Relaxed structures: MgCdTe2

In MgCdTe2, every Te atom was replaced by S or Se. Each began in the structure of MgCdTe2, and the atoms and the lattice relaxed within its symmetry.

MgCdTe2 (I-42d), relaxed in PBEsol+D3 (GPAW):
{"group": "I-42d", "cell": {"a": 6.38, "c": 12.798}, "sites": [["Cd", "4b", 0, 0, 0.5], ["Mg", "4a", 0, 0, 0], ["Te", "8d", 0.2467, 0.75, 0.125]]}

MgCdTe2 (I-42d), relaxed in LDA (SIESTA):
{"group": "I-42d", "cell": {"a": 6.41, "c": 12.856}, "sites": [["Cd", "4b", 0, 0, 0.5], ["Mg", "4a", 0, 0, 0], ["Te", "8d", 0.2474, 0.75, 0.125]]}

MgCdS2 (I-42d), relaxed in LDA (SIESTA):
{"group": "I-42d", "cell": {"a": 5.69, "c": 11.456}, "sites": [["Cd", "4b", 0, 0, 0.5], ["Mg", "4a", 0, 0, 0], ["S", "8d", 0.2392, 0.75, 0.125]]}

MgCdSe2 (I-42d), relaxed in PBEsol+D3 (GPAW):
{"group": "I-42d", "cell": {"a": 5.931, "c": 11.92}, "sites": [["Cd", "4b", 0, 0, 0.5], ["Mg", "4a", 0, 0, 0], ["Se", "8d", 0.2402, 0.75, 0.125]]}

MgCdSe2 (I-42d), relaxed in LDA (SIESTA):
{"group": "I-42d", "cell": {"a": 5.964, "c": 11.992}, "sites": [["Cd", "4b", 0, 0, 0.5], ["Mg", "4a", 0, 0, 0], ["Se", "8d", 0.2411, 0.75, 0.125]]}
